Relaxed structures: SrCo2Ge2

In SrCo2Ge2, every Ge atom was replaced by Si, As or Sn. Each began in the structure of SrCo2Ge2, and the atoms and the lattice relaxed within its symmetry.

SrCo2Ge2 (I4/mmm), relaxed in BEEF-vdW (VASP):
{"group": "I4/mmm", "cell": {"a": 4.054, "c": 10.925}, "sites": [["Co", "4d", 0, 0.5, 0.25], ["Ge", "4e", 0, 0, 0.3598], ["Sr", "2a", 0, 0, 0]]}

SrCo2Ge2 (I4/mmm), relaxed in r2SCAN+rVV10 (our DFT code):
{"group": "I4/mmm", "cell": {"a": 3.979, "c": 10.85}, "sites": [["Co", "4d", 0, 0.5, 0.25], ["Ge", "4e", 0, 0, 0.3585], ["Sr", "2a", 0, 0, 0]]}

SrCo2Si2 (I4/mmm), relaxed in BEEF-vdW (VASP):
{"group": "I4/mmm", "cell": {"a": 3.961, "c": 10.582}, "sites": [["Co", "4d", 0, 0.5, 0.25], ["Si", "4e", 0, 0, 0.357], ["Sr", "2a", 0, 0, 0]]}

SrCo2Si2 (I4/mmm), relaxed in r2SCAN+rVV10 (our DFT code):
{"group": "I4/mmm", "cell": {"a": 3.899, "c": 10.715}, "sites": [["Co", "4d", 0, 0.5, 0.25], ["Si", "4e", 0, 0, 0.3531], ["Sr", "2a", 0, 0, 0]]}

SrCo2As2 (I4/mmm), spin-polarized, relaxed in PBEsol (our DFT code):
{"group": "I4/mmm", "cell": {"a": 3.886, "c": 11.543}, "sites": [["As", "4e", 0, 0, 0.356], ["Co", "4d", 0, 0.5, 0.25], ["Sr", "2a", 0, 0, 0]]}

SrCo2As2 (I4/mmm), spin-polarized, relaxed in BEEF-vdW (VASP):
{"group": "I4/mmm", "cell": {"a": 4.012, "c": 11.555}, "sites": [["As", "4e", 0, 0, 0.3546], ["Co", "4d", 0, 0.5, 0.25], ["Sr", "2a", 0, 0, 0]]}

SrCo2As2 (I4/mmm), spin-polarized, relaxed in r2SCAN+rVV10 (our DFT code):
{"group": "I4/mmm", "cell": {"a": 3.978, "c": 11.242}, "sites": [["As", "4e", 0, 0, 0.3531], ["Co", "4d", 0, 0.5, 0.25], ["Sr", "2a", 0, 0, 0]]}

SrCo2Sn2 (I4/mmm), relaxed in BEEF-vdW (VASP):
{"group": "I4/mmm", "cell": {"a": 4.374, "c": 11.389}, "sites": [["Co", "4d", 0, 0.5, 0.25], ["Sn", "4e", 0, 0, 0.3627], ["Sr", "2a", 0, 0, 0]]}

SrCo2Sn2 (I4/mmm), relaxed in r2SCAN+rVV10 (our DFT code):
{"group": "I4/mmm", "cell": {"a": 4.274, "c": 11.291}, "sites": [["Co", "4d", 0, 0.5, 0.25], ["Sn", "4e", 0, 0, 0.363], ["Sr", "2a", 0, 0, 0]]}

SrCo2Si2 (I4/mmm), held on the lattice of SrCo2Ge2, relaxed in r2SCAN (our DFT code):
{"group": "I4/mmm", "cell": {"a": 3.988, "c": 10.979}, "sites": [["Co", "4d", 0, 0.5, 0.25], ["Si", "4e", 0, 0, 0.3478], ["Sr", "2a", 0, 0, 0]]}

SrCo2Si2 (I4/mmm), held on the lattice of SrCo2Ge2, relaxed in PBEsol (our DFT code):
{"group": "I4/mmm", "cell": {"a": 3.972, "c": 10.704}, "sites": [["Co", "4d", 0, 0.5, 0.25], ["Si", "4e", 0, 0, 0.3521], ["Sr", "2a", 0, 0, 0]]}

SrCo2Si2 (I4/mmm), held on the lattice of SrCo2Ge2, relaxed in BEEF-vdW (VASP):
{"group": "I4/mmm", "cell": {"a": 4.054, "c": 10.925}, "sites": [["Co", "4d", 0, 0.5, 0.25], ["Si", "4e", 0, 0, 0.3497], ["Sr", "2a", 0, 0, 0]]}

SrCo2Si2 (I4/mmm), held on the lattice of SrCo2Ge2, relaxed in r2SCAN+rVV10 (our DFT code):
{"group": "I4/mmm", "cell": {"a": 3.978, "c": 10.85}, "sites": [["Co", "4d", 0, 0.5, 0.25], ["Si", "4e", 0, 0, 0.3496], ["Sr", "2a", 0, 0, 0]]}

SrCo2Si2 (I4/mmm), held on the lattice of SrCo2Ge2, relaxed in HSE06 (our DFT code):
{"group": "I4/mmm", "cell": {"a": 4.015, "c": 10.679}, "sites": [["Co", "4d", 0, 0.5, 0.25], ["Si", "4e", 0, 0, 0.3469], ["Sr", "2a", 0, 0, 0]]}
